Relaxed structures: Ta3AlC2

In Ta3AlC2, one Ta atom in 24 (3-fold site) was replaced by Ti, Zr or Hf. All runs used one cell of 48 atoms, in which the atoms and the lattice relaxed.

Ta3AlC2 (P63/mmc), relaxed in r2SCAN:
{"group": "P6_3/mmc", "cell": {"a": 3.087, "c": 19.201}, "sites": [["Al", "2b", 0, 0, 0.25], ["C", "4f", "1/3", "2/3", 0.0682], ["Ta", "2a", 0, 0, 0], ["Ta", "4f", "1/3", "2/3", 0.6342]]}

Ta3AlC2 (P63/mmc), relaxed in HSE06:
{"group": "P6_3/mmc", "cell": {"a": 3.081, "c": 19.168}, "sites": [["Al", "2b", 0, 0, 0.25], ["C", "4f", "1/3", "2/3", 0.5681], ["Ta", "2a", 0, 0, 0], ["Ta", "4f", "1/3", "2/3", 0.1339]]}

Ti substituting for Ta (3-fold site) in Ta3AlC2 (P63/mmc), 1 in 24, relaxed in r2SCAN:
{"group": "P3m1", "cell": {"a": 6.178, "c": 19.149}, "sites": [["Al", "1b", "1/3", "2/3", 0.2491], ["Al", "1b", "1/3", "2/3", 0.7504], ["Al", "3d", 0.3287, 0.1643, 0.249], ["Al", "3d", 0.3336, 0.1668, 0.7504], ["C", "1a", 0, 0, 0.568], ["C", "1a", 0, 0, 0.9322], ["C", "1c", "2/3", "1/3", 0.0691], ["C", "1c", "2/3", "1/3", 0.4313], ["C", "3d", 0.0001, 0.5, 0.5681], ["C", "3d", 0.1658, 0.3316, 0.0694], ["C", "3d", 0.1668, 0.3336, 0.4313], ["C", "3d", 0.5001, 0.0002, 0.9321], ["Ta", "1a", 0, 0, 0.3652], ["Ta", "1b", "1/3", "2/3", 0.0004], ["Ta", "1b", "1/3", "2/3", 0.4997], ["Ta", "1c", "2/3", "1/3", 0.6342], ["Ta", "1c", "2/3", "1/3", 0.8667], ["Ta", "3d", 0.0011, 0.5006, 0.1339], ["Ta", "3d", 0.1666, 0.3333, 0.6343], ["Ta", "3d", 0.1668, 0.3335, 0.8662], ["Ta", "3d", 0.3327, 0.1664, 0.0012], ["Ta", "3d", 0.3334, 0.1667, 0.4995], ["Ta", "3d", 0.5, 0.0001, 0.3653], ["Ti", "1a", 0, 0, 0.1319]]}

Ti substituting for Ta (3-fold site) in Ta3AlC2 (P63/mmc), 1 in 24, relaxed in PBEsol:
{"group": "P3m1", "cell": {"a": 6.152, "c": 19.07}, "sites": [["Al", "1b", "1/3", "2/3", 0.2491], ["Al", "1b", "1/3", "2/3", 0.7504], ["Al", "3d", 0.3289, 0.1644, 0.2489], ["Al", "3d", 0.3335, 0.1667, 0.7504], ["C", "1a", 0, 0, 0.5682], ["C", "1a", 0, 0, 0.932], ["C", "1c", "2/3", "1/3", 0.0692], ["C", "1c", "2/3", "1/3", 0.4311], ["C", "3d", 0, 0.5, 0.5682], ["C", "3d", 0.1656, 0.3312, 0.0696], ["C", "3d", 0.1668, 0.3336, 0.4312], ["C", "3d", 0.5001, 0.0001, 0.932], ["Ta", "1a", 0, 0, 0.3655], ["Ta", "1b", "1/3", "2/3", 0.0006], ["Ta", "1b", "1/3", "2/3", 0.4997], ["Ta", "1c", "2/3", "1/3", 0.634], ["Ta", "1c", "2/3", "1/3", 0.867], ["Ta", "3d", 0.001, 0.5005, 0.1335], ["Ta", "3d", 0.1666, 0.3333, 0.634], ["Ta", "3d", 0.1668, 0.3335, 0.8666], ["Ta", "3d", 0.3327, 0.1664, 0.0012], ["Ta", "3d", 0.3334, 0.1667, 0.4996], ["Ta", "3d", 0.5, 0.0001, 0.3655], ["Ti", "1a", 0, 0, 0.1315]]}

Ti substituting for Ta (3-fold site) in Ta3AlC2 (P63/mmc), 1 in 24, relaxed in HSE06:
{"group": "P3m1", "cell": {"a": 6.164, "c": 19.108}, "sites": [["Al", "1b", "1/3", "2/3", 0.249], ["Al", "1b", "1/3", "2/3", 0.7504], ["Al", "3d", 0.3283, 0.1641, 0.2489], ["Al", "3d", 0.3336, 0.1668, 0.7504], ["C", "1a", 0, 0, 0.5679], ["C", "1a", 0, 0, 0.9324], ["C", "1c", "2/3", "1/3", 0.0689], ["C", "1c", "2/3", "1/3", 0.4313], ["C", "3d", 0.0001, 0.5, 0.5679], ["C", "3d", 0.1654, 0.3308, 0.0694], ["C", "3d", 0.1668, 0.3336, 0.4314], ["C", "3d", 0.5001, 0.0002, 0.9323], ["Ta", "1a", 0, 0, 0.3654], ["Ta", "1b", "1/3", "2/3", 0.0007], ["Ta", "1b", "1/3", "2/3", 0.4996], ["Ta", "1c", "2/3", "1/3", 0.634], ["Ta", "1c", "2/3", "1/3", 0.8669], ["Ta", "3d", 0.0011, 0.5005, 0.1339], ["Ta", "3d", 0.1666, 0.3333, 0.634], ["Ta", "3d", 0.1668, 0.3336, 0.8663], ["Ta", "3d", 0.3328, 0.1664, 0.0012], ["Ta", "3d", 0.3334, 0.1667, 0.4995], ["Ta", "3d", 0.5, 0.0001, 0.3655], ["Ti", "1a", 0, 0, 0.1314]]}

Zr substituting for Ta (3-fold site) in Ta3AlC2 (P63/mmc), 1 in 24, relaxed in r2SCAN:
{"group": "P3m1", "cell": {"a": 6.197, "c": 19.2}, "sites": [["Al", "1b", "1/3", "2/3", 0.2495], ["Al", "1b", "1/3", "2/3", 0.75], ["Al", "3d", 0.3334, 0.1667, 0.75], ["Al", "3d", 0.3429, 0.1714, 0.2516], ["C", "1a", 0, 0, 0.5686], ["C", "1a", 0, 0, 0.9311], ["C", "1c", "2/3", "1/3", 0.068], ["C", "1c", "2/3", "1/3", 0.4324], ["C", "3d", 0.0001, 0.5001, 0.5686], ["C", "3d", 0.1664, 0.3327, 0.4324], ["C", "3d", 0.1691, 0.3382, 0.0666], ["C", "3d", 0.5004, 0.0009, 0.9307], ["Ta", "1a", 0, 0, 0.3655], ["Ta", "1b", "1/3", "2/3", 0.5007], ["Ta", "1b", "1/3", "2/3", 0.9981], ["Ta", "1c", "2/3", "1/3", 0.6344], ["Ta", "1c", "2/3", "1/3", 0.8657], ["Ta", "3d", 0.0007, 0.5003, 0.3672], ["Ta", "3d", 0.0009, 0.5005, 0.1329], ["Ta", "3d", 0.1666, 0.3332, 0.6344], ["Ta", "3d", 0.1666, 0.3332, 0.8653], ["Ta", "3d", 0.3332, 0.1666, 0.5003], ["Ta", "3d", 0.3334, 0.1667, 0.9998], ["Zr", "1a", 0, 0, 0.1365]]}

Zr substituting for Ta (3-fold site) in Ta3AlC2 (P63/mmc), 1 in 24, relaxed in PBEsol:
{"group": "P3m1", "cell": {"a": 6.169, "c": 19.122}, "sites": [["Al", "1b", "1/3", "2/3", 0.2495], ["Al", "1b", "1/3", "2/3", 0.7501], ["Al", "3d", 0.3334, 0.1667, 0.75], ["Al", "3d", 0.342, 0.171, 0.2514], ["C", "1a", 0, 0, 0.5687], ["C", "1a", 0, 0, 0.931], ["C", "1c", "2/3", "1/3", 0.0682], ["C", "1c", "2/3", "1/3", 0.4322], ["C", "3d", 0.0001, 0.5001, 0.5688], ["C", "3d", 0.1664, 0.3327, 0.4322], ["C", "3d", 0.1689, 0.3378, 0.0669], ["C", "3d", 0.5004, 0.0007, 0.9306], ["Ta", "1a", 0, 0, 0.3659], ["Ta", "1b", "1/3", "2/3", 0.5006], ["Ta", "1b", "1/3", "2/3", 0.9983], ["Ta", "1c", "2/3", "1/3", 0.6341], ["Ta", "1c", "2/3", "1/3", 0.866], ["Ta", "3d", 0.0005, 0.5003, 0.3674], ["Ta", "3d", 0.0009, 0.5004, 0.1326], ["Ta", "3d", 0.1666, 0.3332, 0.8658], ["Ta", "3d", 0.1666, 0.3332, 0.6341], ["Ta", "3d", 0.3331, 0.1666, 0.5003], ["Ta", "3d", 0.3334, 0.1667, 0.9997], ["Zr", "1a", 0, 0, 0.136]]}

Zr substituting for Ta (3-fold site) in Ta3AlC2 (P63/mmc), 1 in 24, relaxed in HSE06:
{"group": "P3m1", "cell": {"a": 6.183, "c": 19.158}, "sites": [["Al", "1b", "1/3", "2/3", 0.2494], ["Al", "1b", "1/3", "2/3", 0.7501], ["Al", "3d", 0.3333, 0.1666, 0.75], ["Al", "3d", 0.3417, 0.1708, 0.2515], ["C", "1a", 0, 0, 0.5684], ["C", "1a", 0, 0, 0.9314], ["C", "1c", "2/3", "1/3", 0.0679], ["C", "1c", "2/3", "1/3", 0.4324], ["C", "3d", 0.0001, 0.5001, 0.5684], ["C", "3d", 0.1664, 0.3328, 0.4325], ["C", "3d", 0.1689, 0.3378, 0.0665], ["C", "3d", 0.5005, 0.001, 0.9309], ["Ta", "1a", 0, 0, 0.3658], ["Ta", "1b", "1/3", "2/3", 0.5006], ["Ta", "1b", "1/3", "2/3", 0.9982], ["Ta", "1c", "2/3", "1/3", 0.6341], ["Ta", "1c", "2/3", "1/3", 0.8659], ["Ta", "3d", 0.0006, 0.5003, 0.3674], ["Ta", "3d", 0.001, 0.5005, 0.1329], ["Ta", "3d", 0.1666, 0.3332, 0.6341], ["Ta", "3d", 0.1666, 0.3332, 0.8655], ["Ta", "3d", 0.3332, 0.1666, 0.5002], ["Ta", "3d", 0.3334, 0.1667, 0.9999], ["Zr", "1a", 0, 0, 0.1361]]}

Hf substituting for Ta (3-fold site) in Ta3AlC2 (P63/mmc), 1 in 24, relaxed in r2SCAN:
{"group": "P3m1", "cell": {"a": 6.191, "c": 19.192}, "sites": [["Al", "1b", "1/3", "2/3", 0.2494], ["Al", "1b", "1/3", "2/3", 0.7501], ["Al", "3d", 0.3335, 0.1667, 0.75], ["Al", "3d", 0.34, 0.17, 0.2511], ["C", "1a", 0, 0, 0.5685], ["C", "1a", 0, 0, 0.9313], ["C", "1c", "2/3", "1/3", 0.0682], ["C", "1c", "2/3", "1/3", 0.4321], ["C", "3d", 0.0001, 0.5001, 0.5685], ["C", "3d", 0.1664, 0.3329, 0.4322], ["C", "3d", 0.1681, 0.3362, 0.0672], ["C", "3d", 0.5003, 0.0006, 0.931], ["Hf", "1a", 0, 0, 0.1355], ["Ta", "1a", 0, 0, 0.3654], ["Ta", "1b", "1/3", "2/3", 0.5005], ["Ta", "1b", "1/3", "2/3", 0.9991], ["Ta", "1c", "2/3", "1/3", 0.6343], ["Ta", "1c", "2/3", "1/3", 0.8659], ["Ta", "3d", 0.0005, 0.5003, 0.3668], ["Ta", "3d", 0.0007, 0.5003, 0.1333], ["Ta", "3d", 0.1666, 0.3332, 0.6344], ["Ta", "3d", 0.1667, 0.3334, 0.8655], ["Ta", "3d", 0.3332, 0.1666, 0.5001], ["Ta", "3d", 0.3335, 0.1667, 0.9999]]}

Hf substituting for Ta (3-fold site) in Ta3AlC2 (P63/mmc), 1 in 24, relaxed in PBEsol:
{"group": "P3m1", "cell": {"a": 6.166, "c": 19.113}, "sites": [["Al", "1b", "1/3", "2/3", 0.2494], ["Al", "1b", "1/3", "2/3", 0.7501], ["Al", "3d", 0.3334, 0.1667, 0.75], ["Al", "3d", 0.3395, 0.1697, 0.251], ["C", "1a", 0, 0, 0.5686], ["C", "1a", 0, 0, 0.9311], ["C", "1c", "2/3", "1/3", 0.0683], ["C", "1c", "2/3", "1/3", 0.432], ["C", "3d", 0.0001, 0.5001, 0.5686], ["C", "3d", 0.1664, 0.3329, 0.432], ["C", "3d", 0.1681, 0.3361, 0.0674], ["C", "3d", 0.5002, 0.0005, 0.9308], ["Hf", "1a", 0, 0, 0.1351], ["Ta", "1a", 0, 0, 0.3658], ["Ta", "1b", "1/3", "2/3", 0.5004], ["Ta", "1b", "1/3", "2/3", 0.9991], ["Ta", "1c", "2/3", "1/3", 0.634], ["Ta", "1c", "2/3", "1/3", 0.8662], ["Ta", "3d", 0.0004, 0.5002, 0.367], ["Ta", "3d", 0.0006, 0.5003, 0.1329], ["Ta", "3d", 0.1666, 0.3332, 0.6341], ["Ta", "3d", 0.1667, 0.3334, 0.8659], ["Ta", "3d", 0.3332, 0.1666, 0.5002], ["Ta", "3d", 0.3334, 0.1667, 0.9998]]}

Hf substituting for Ta (3-fold site) in Ta3AlC2 (P63/mmc), 1 in 24, relaxed in HSE06:
{"group": "P3m1", "cell": {"a": 6.179, "c": 19.153}, "sites": [["Al", "1b", "1/3", "2/3", 0.2493], ["Al", "1b", "1/3", "2/3", 0.7501], ["Al", "3d", 0.3334, 0.1667, 0.75], ["Al", "3d", 0.3397, 0.1698, 0.2512], ["C", "1a", 0, 0, 0.5683], ["C", "1a", 0, 0, 0.9316], ["C", "1c", "2/3", "1/3", 0.068], ["C", "1c", "2/3", "1/3", 0.4323], ["C", "3d", 0.0001, 0.5001, 0.5683], ["C", "3d", 0.1665, 0.333, 0.4323], ["C", "3d", 0.1682, 0.3363, 0.067], ["C", "3d", 0.5004, 0.0007, 0.9311], ["Hf", "1a", 0, 0, 0.1354], ["Ta", "1a", 0, 0, 0.3657], ["Ta", "1b", "1/3", "2/3", 0.5005], ["Ta", "1b", "1/3", "2/3", 0.999], ["Ta", "1c", "2/3", "1/3", 0.6341], ["Ta", "1c", "2/3", "1/3", 0.866], ["Ta", "3d", 0.0006, 0.5003, 0.367], ["Ta", "3d", 0.0008, 0.5004, 0.1331], ["Ta", "3d", 0.1666, 0.3332, 0.6341], ["Ta", "3d", 0.1667, 0.3334, 0.8656], ["Ta", "3d", 0.3332, 0.1666, 0.5001], ["Ta", "3d", 0.3335, 0.1667, 0.9999]]}
